Ag4TlI5 (R-3m)

Ag4TlI5 was derived from Ag4TlCl5 (R-3m; itself made from AgCl by substitution) by replacing Cl by I.

VASP relaxed the cell in PBE, with PBE PAW potentials (Ag, I, Tl_d), a 520 eV cutoff, Gaussian smearing of 0.02 eV. That geometry also served for r2SCAN (VASP). A copy was also relaxed with the machine-learned potential PET-MAD-S 1.6.

Computing times, on virtual CPUs of a shared server
Method | k-points | One run
PBE (VASP) | 6×6×6 | 3.3 min on 6 CPUs
r2SCAN (VASP) | 6×6×6 | 37 min on 6 CPUs
PET-MAD-S 1.6 | n/a | under 1 s on 1 CPU
One run is the wall time to compute the 10-atom cell from scratch, at fixed geometry with those k-points, plus any analysis of its bands, orbitals and charges, which differs between methods.

Spin-orbit coupling is left out of the properties listed below, though the crystal holds I and Tl. The formation energy's elemental references include the I2 molecule.

The crystal is trigonal (R-3m). Its primitive cell in extended XYZ format, in Å:
10
Lattice="0 4.4312 0 -3.8375 2.2156 0 1.2792 -2.2156 18.5869" pbc="T T T"
I 0 0 0
I -1.279 2.216 15.108
I 0 0 11.675
I -2.558 4.431 6.912
I -1.279 2.216 3.479
Ag -2.558 4.431 1.74
Ag 0 0 16.847
Ag -2.558 4.431 13.363
Ag 0 0 5.224
Tl -1.279 2.216 9.293

At 0 K, local-orbital LDA in the program CP2K finds no imaginary vibration at the zone centre, though PET-MAD-S 1.6 finds a vibration that is very soft or unstable.

Method | Band gap (eV) | Formation energy (eV/atom) | Volume per atom (Å³) | Bulk modulus (GPa)
PBE | 1.18 | −0.367 | 31.61 | n/a
PET-MAD-S 1.6 | n/a | −0.470 | 31.53 | 29
r2SCAN | 1.64 | n/a | n/a | n/a

In PBE the gap is nearly direct; the valence edge is mainly I p and Ag d; the conduction edge is mainly Ag s. The tight-binding model GFN1-xTB disagrees on the bulk modulus, giving 55 GPa. Local-orbital LDA in the program CP2K disagrees on the volume per atom, giving 28.42 Å³. Local-orbital LDA in the program SIESTA has no result, as it relaxes the parent to another structure.